Crystal record: La6AgAu3 (Amm2)

La6AgAu3 was built from La3Cu2 (I4/mmm) by replacing Cu by Au, then replacing 25% of the Au by Ag in an ordered pattern.

Method
r2SCAN: meta-GGA DFT, gave the structure
PBEsol: plane-wave DFT, relaxed for itself
MACE-MPA-0: machine-learned potential, relaxed for itself

Computing times, on virtual CPUs of a shared AMD EPYC server
Method | k-points | One run
r2SCAN | 6×6×6 | 4.6 min on 1 CPU
PBEsol | 6×6×6 | 2.4 min on 1 CPU
r2SCAN+D3(BJ)-ATM | 6×6×6 | 3.1 min on 1 CPU
MACE-MPA-0 | n/a | under 1 s on 1 CPU
One run is the wall time to compute the 10-atom cell from scratch, at fixed geometry with those k-points, plus any analysis of its bands, orbitals and charges, which differs between methods.

The density of states is a broadened average over interpolated bands, and can be 20% or more from the value at the Fermi level itself.

Structure
data_La6AgAu3
_symmetry_space_group_name_H-M 'Amm2'
_symmetry_Int_Tables_number 38
_cell_length_a 5.383
_cell_length_b 5.394
_cell_length_c 19.959
_cell_angle_alpha 90
_cell_angle_beta 90
_cell_angle_gamma 90
loop_
_atom_site_label
_atom_site_fract_x
_atom_site_fract_y
_atom_site_fract_z
Ag1 0 0 0.404
Au1 0.5 0 0.9056
Au2 0.5 0 0.0976
Au3 0 0 0.5911
La1 0 0 0.0037
La2 0.5 0 0.5
La3 0 0 0.1865
La4 0.5 0 0.6818
La5 0.5 0 0.3125
La6 0 0 0.8172

Properties
Formation energy (eV/atom): r2SCAN gives −0.555, PBEsol gives −0.488, MACE-MPA-0 gives −0.523
Volume per atom (Å³): r2SCAN gives 28.97, PBEsol gives 26.97, MACE-MPA-0 gives 29.18
Bulk modulus (GPa): r2SCAN gives 39, PBEsol gives 49
Density of states within 0.4 eV of E_F (states/eV per atom): r2SCAN gives 1.02, PBEsol gives 1.04
Shear modulus (GPa): r2SCAN gives 18, PBEsol gives 21
Debye temperature from elasticity (K): r2SCAN gives 155, PBEsol gives 165

It has no band gap in r2SCAN, and the states at the Fermi level are mainly La d.

Stability
At 0 K, PBEsol finds no imaginary vibration at the zone centre, though MACE-MPA-0 finds a vibration that is very soft or unstable.